Relaxed structures: Bi2Sb2Se3Te3

In Bi2Sb2Se3Te3, every Bi atom was replaced by Sc, As or In. Each began in the structure of Bi2Sb2Se3Te3, and the atoms and the lattice relaxed within its symmetry.

Bi2Sb2Se3Te3 (Cm), relaxed in rev-vdW-DF2 (CP2K):
{"group": "Cm", "cell": {"a": 20.118, "b": 4.28, "c": 7.41, "beta": 97.14}, "sites": [["Bi", "2a", 0.3959, 0.5, 0.3036], ["Bi", "2a", 0.3962, 0, 0.7936], ["Sb", "2a", 0.1061, 0, 0.702], ["Sb", "2a", 0.1074, 0.5, 0.2033], ["Se", "2a", 0.1805, 0.5, 0.8916], ["Se", "2a", 0.1811, 0, 0.3968], ["Se", "2a", 0.3171, 0.5, 0.6048], ["Te", "2a", 0.004, 0, 0.0022], ["Te", "2a", 0.0062, 0.5, 0.501], ["Te", "2a", 0.3054, 0, 0.1013]]}

Sc2Sb2Se3Te3 (Cm), relaxed in rev-vdW-DF2 (CP2K):
{"group": "Cm", "cell": {"a": 19.954, "b": 4.109, "c": 7.112, "beta": 96.86}, "sites": [["Sb", "2a", 0.3961, 0, 0.8003], ["Sb", "2a", 0.3968, 0.5, 0.297], ["Sc", "2a", 0.1018, 0, 0.6906], ["Sc", "2a", 0.1027, 0.5, 0.2112], ["Se", "2a", 0.1669, 0, 0.3883], ["Se", "2a", 0.3199, 0, 0.1089], ["Se", "2a", 0.3204, 0.5, 0.6038], ["Te", "2a", 0.0068, 0.5, 0.5045], ["Te", "2a", 0.0092, 0, 0.0012], ["Te", "2a", 0.1793, 0.5, 0.8943]]}

As2Sb2Se3Te3 (Cm), relaxed in rev-vdW-DF2 (CP2K):
{"group": "Cm", "cell": {"a": 19.665, "b": 4.105, "c": 7.101, "beta": 97.32}, "sites": [["As", "2a", 0.3887, 0.5, 0.3107], ["As", "2a", 0.4042, 0, 0.7918], ["Sb", "2a", 0.0957, 0, 0.7023], ["Sb", "2a", 0.1114, 0.5, 0.2032], ["Se", "2a", 0.1833, 0.5, 0.8924], ["Se", "2a", 0.1873, 0, 0.4003], ["Se", "2a", 0.3271, 0.5, 0.6067], ["Te", "2a", 0.3142, 0, 0.1004], ["Te", "2a", 0.4934, 0.5, 0.9995], ["Te", "2a", 0.4948, 0, 0.4926]]}

In2Sb2Se3Te3 (Cm), relaxed in PBE+D3(BJ) (VASP):
{"group": "Cm", "cell": {"a": 18.999, "b": 4.176, "c": 7.199, "beta": 96.71}, "sites": [["In", "2a", 0.3932, 0, 0.7892], ["In", "2a", 0.3954, 0.5, 0.3051], ["Sb", "2a", 0.1048, 0, 0.7007], ["Sb", "2a", 0.1052, 0.5, 0.199], ["Se", "2a", 0.1826, 0.5, 0.8897], ["Se", "2a", 0.1828, 0, 0.3966], ["Se", "2a", 0.3245, 0.5, 0.6086], ["Te", "2a", 0.3143, 0, 0.1062], ["Te", "2a", 0.4985, 0, 0.5011], ["Te", "2a", 0.4986, 0.5, 0.0037]]}

In2Sb2Se3Te3 (Cm), relaxed in rev-vdW-DF2 (CP2K):
{"group": "Cm", "cell": {"a": 19.435, "b": 4.245, "c": 7.292, "beta": 95.93}, "sites": [["In", "2a", 0.3924, 0, 0.787], ["In", "2a", 0.396, 0.5, 0.3046], ["Sb", "2a", 0.1046, 0.5, 0.1954], ["Sb", "2a", 0.1051, 0, 0.698], ["Se", "2a", 0.1818, 0.5, 0.8883], ["Se", "2a", 0.1819, 0, 0.3944], ["Se", "2a", 0.3256, 0.5, 0.6094], ["Te", "2a", 0.3164, 0, 0.109], ["Te", "2a", 0.4978, 0, 0.5061], ["Te", "2a", 0.4983, 0.5, 0.0077]]}

In2Sb2Se3Te3 (Cm), held on the lattice of Bi2Sb2Se3Te3, relaxed in PBE+D3(BJ) (VASP):
{"group": "Cm", "cell": {"a": 19.642, "b": 4.206, "c": 7.283, "beta": 97.12}, "sites": [["In", "2a", 0.3961, 0, 0.7911], ["In", "2a", 0.3974, 0.5, 0.3052], ["Sb", "2a", 0.1021, 0, 0.7017], ["Sb", "2a", 0.1026, 0.5, 0.2003], ["Se", "2a", 0.177, 0.5, 0.8909], ["Se", "2a", 0.1771, 0, 0.396], ["Se", "2a", 0.3305, 0.5, 0.6091], ["Te", "2a", 0.3192, 0, 0.1054], ["Te", "2a", 0.4989, 0, 0.4988], ["Te", "2a", 0.499, 0.5, 0.0015]]}

In2Sb2Se3Te3 (Cm), held on the lattice of Bi2Sb2Se3Te3, relaxed in rev-vdW-DF2 (CP2K):
{"group": "Cm", "cell": {"a": 20.109, "b": 4.281, "c": 7.411, "beta": 97.1}, "sites": [["In", "2a", 0.3965, 0, 0.789], ["In", "2a", 0.3978, 0.5, 0.3045], ["Sb", "2a", 0.1018, 0, 0.7018], ["Sb", "2a", 0.1021, 0.5, 0.2], ["Se", "2a", 0.1756, 0.5, 0.892], ["Se", "2a", 0.1756, 0, 0.3969], ["Se", "2a", 0.3323, 0.5, 0.6082], ["Te", "2a", 0.3215, 0, 0.1049], ["Te", "2a", 0.4982, 0, 0.5], ["Te", "2a", 0.4986, 0.5, 0.0027]]}
